Relaxed structures: V3Cr4

Hydrostatic pressure was applied to V3Cr4. The atoms and the lattice relaxed at each pressure.

V3Cr4 (R-3), relaxed in BEEF-vdW (VASP):
{"group": "R-3", "cell": {"a": 10.866, "c": 5.032}, "sites": [["Cr", "3a", 0, 0, 0], ["Cr", "3b", 0, 0, 0.5], ["Cr", "18f", 0.0472, 0.2364, 0.666], ["V", "18f", 0.0479, 0.238, 0.1668]]}

V3Cr4 (R-3), at 2.5 GPa, relaxed in r2SCAN (VASP):
{"group": "R-3", "cell": {"a": 10.749, "c": 4.979}, "sites": [["Cr", "3a", 0, 0, 0], ["Cr", "3b", 0, 0, 0.5], ["Cr", "18f", 0.0472, 0.2359, 0.6658], ["V", "18f", 0.048, 0.2381, 0.1667]]}

V3Cr4 (R-3), at 2.5 GPa, relaxed in PBEsol (VASP):
{"group": "R-3", "cell": {"a": 10.688, "c": 4.953}, "sites": [["Cr", "3a", 0, 0, 0], ["Cr", "3b", 0, 0, 0.5], ["Cr", "18f", 0.0473, 0.2364, 0.6661], ["V", "18f", 0.0479, 0.2379, 0.167]]}

V3Cr4 (R-3), at 2.5 GPa, relaxed in BEEF-vdW (VASP):
{"group": "R-3", "cell": {"a": 10.828, "c": 5.014}, "sites": [["Cr", "3a", 0, 0, 0], ["Cr", "3b", 0, 0, 0.5], ["Cr", "18f", 0.0473, 0.2364, 0.666], ["V", "18f", 0.0479, 0.238, 0.1668]]}

V3Cr4 (R-3), at 5 GPa, relaxed in r2SCAN (VASP):
{"group": "R-3", "cell": {"a": 10.714, "c": 4.964}, "sites": [["Cr", "3a", 0, 0, 0], ["Cr", "3b", 0, 0, 0.5], ["Cr", "18f", 0.0472, 0.236, 0.6658], ["V", "18f", 0.048, 0.2381, 0.1667]]}

V3Cr4 (R-3), at 5 GPa, relaxed in PBEsol (VASP):
{"group": "R-3", "cell": {"a": 10.654, "c": 4.937}, "sites": [["Cr", "3a", 0, 0, 0], ["Cr", "3b", 0, 0, 0.5], ["Cr", "18f", 0.0473, 0.2365, 0.6661], ["V", "18f", 0.0479, 0.2379, 0.167]]}

V3Cr4 (R-3), at 5 GPa, relaxed in BEEF-vdW (VASP):
{"group": "R-3", "cell": {"a": 10.79, "c": 4.997}, "sites": [["Cr", "3a", 0, 0, 0], ["Cr", "3b", 0, 0, 0.5], ["Cr", "18f", 0.0473, 0.2364, 0.6661], ["V", "18f", 0.0479, 0.238, 0.1668]]}

V3Cr4 (R-3), at 7.5 GPa, relaxed in r2SCAN (VASP):
{"group": "R-3", "cell": {"a": 10.682, "c": 4.949}, "sites": [["Cr", "3a", 0, 0, 0], ["Cr", "3b", 0, 0, 0.5], ["Cr", "18f", 0.0472, 0.236, 0.6659], ["V", "18f", 0.048, 0.2381, 0.1667]]}

V3Cr4 (R-3), at 7.5 GPa, relaxed in PBEsol (VASP):
{"group": "R-3", "cell": {"a": 10.622, "c": 4.922}, "sites": [["Cr", "3a", 0, 0, 0], ["Cr", "3b", 0, 0, 0.5], ["Cr", "18f", 0.0473, 0.2365, 0.6661], ["V", "18f", 0.0479, 0.2379, 0.167]]}

V3Cr4 (R-3), at 7.5 GPa, relaxed in BEEF-vdW (VASP):
{"group": "R-3", "cell": {"a": 10.754, "c": 4.981}, "sites": [["Cr", "3a", 0, 0, 0], ["Cr", "3b", 0, 0, 0.5], ["Cr", "18f", 0.0473, 0.2365, 0.6661], ["V", "18f", 0.0479, 0.238, 0.1668]]}
